Relaxed structures: WCrO6

In WCrO6 at 3 GPa, every Cr atom was replaced by S, Te or Re. Each began in the structure of WCrO6, and the atoms and the lattice relaxed at 3 GPa within its symmetry.

WSO6 (P4/mmm), at 3 GPa, relaxed in PBEsol (VASP):
{"group": "P4/mmm", "cell": {"a": 3.688, "c": 6.985}, "sites": [["O", "2e", 0, 0.5, 0.5], ["O", "2f", 0, 0.5, 0], ["O", "2g", 0, 0, 0.2287], ["S", "1a", 0, 0, 0], ["W", "1b", 0, 0, 0.5]]}

WTeO6 (P4/mmm), at 3 GPa, relaxed in PBEsol (VASP):
{"group": "P4/mmm", "cell": {"a": 3.781, "c": 7.547}, "sites": [["O", "2e", 0, 0.5, 0.5], ["O", "2f", 0, 0.5, 0], ["O", "2g", 0, 0, 0.2502], ["Te", "1a", 0, 0, 0], ["W", "1b", 0, 0, 0.5]]}

WReO6 (P4/mmm), at 3 GPa, relaxed in PBEsol (VASP):
{"group": "P4/mmm", "cell": {"a": 3.772, "c": 7.548}, "sites": [["O", "2e", 0, 0.5, 0.5], ["O", "2f", 0, 0.5, 0], ["O", "2g", 0, 0, 0.2474], ["Re", "1a", 0, 0, 0], ["W", "1b", 0, 0, 0.5]]}
